Crystal record: C17H15PO4 (P1)

This crystal was derived from C17H15NO4 (P1) by replacing N by P.

The geometry is from r2SCAN+D3(BJ) (our DFT code, 500 eV cutoff). Single-point runs followed with the hybrid HSE06+D3(BJ) (our DFT code).

Computing times, on virtual CPUs of a shared AMD EPYC server
Method | k-points | One run
r2SCAN+D3(BJ) (our DFT code) | 3×3×3 | 1.9 min on 1 CPU
r2SCAN+D3(BJ) (VASP) | 3×3×3 | not given
MS-PBEl (VASP) | 3×3×3 | not given
r2SCAN+D3(BJ)-ATM (our DFT code) | 3×3×3 | 69 s on 1 CPU
r2SCAN0 (our DFT code) | 2×2×2 | 1.9 min on 1 CPU
HSE06+D3(BJ) (our DFT code) | 3×3×3 | 3.4 min on 2 CPUs
One run is the wall time to compute the 37-atom cell from scratch, at fixed geometry with those k-points, plus any analysis of its bands, orbitals and charges, which differs between methods. Semilocal runs correct the energies, forces and stresses of HSE06+D3(BJ) (our DFT code) for a coarse k-mesh, and a single run's time leaves them out.

The cell's proportions changed by 26% as it relaxed. The formation energy's elemental references include diamond-cubic C and orthorhombic P. The HSE06+D3(BJ) k-mesh is coarse, which can put its gap about 0.05 eV off.

Property | r2SCAN+D3(BJ) | HSE06+D3(BJ)
Band gap (eV) | 3.13 | 3.88
Formation energy (eV/atom) | −0.271 | n/a
Volume per atom (Å³) | 9.27 | n/a

In r2SCAN+D3(BJ) the gap is nearly direct; the valence edge is mainly C p; the conduction edge is mainly C p and O p. The machine-learned potential MACE-MPA-0+D3(BJ) has no result, as it relaxes the crystal to another structure.

The crystal is triclinic (P1). Its primitive cell in extended XYZ format, in Å:
37
Lattice="0.0765 -5.4744 -0.2849 7.683 0.0939 -0.293 2.5304 0.0808 8.0568" pbc="T T T"
H 3.917 -2.616 1.287
H 9.058 -2.336 5.714
H 2.468 -3.581 4.094
H 1.516 -0.253 3.567
H 7.173 -1.156 4.332
H 6.118 -0.048 6.222
H 3.447 -5.031 -0.074
H 4.398 -4.05 6.477
H 4.551 -1.291 7.796
H 4.079 -2.335 4.946
H 4.082 -0.572 5.484
H 2.756 -0.096 7.452
H 5.952 -0.657 0.446
H 6.686 -2.669 2.601
H 1.023 -2.23 1.597
C 8.662 -3.264 5.323
C 1.588 -4.001 4.558
C 8.775 -5.129 3.808
C 7.574 -0.215 4.685
C 7.045 -5.053 5.471
C 7.545 -3.84 5.944
C 7.007 -3.2 7.14
C 3.362 -3.948 -0.106
C 4.504 -3.461 7.394
C 4.423 -2.015 6.996
C 4.175 -1.618 5.752
C 0.822 -3.913 0.257
C 7.74 -4.945 -0.327
C 6.616 -5.263 0.42
C 6.221 -4.433 1.466
C 6.99 -3.308 1.782
C 8.126 -3.013 1.045
P 4.689 -4.768 2.317
O 7.411 -2.128 7.567
O 3.55 -3.536 1.277
O 4.594 -4.11 3.626
O 3.995 -0.574 2.203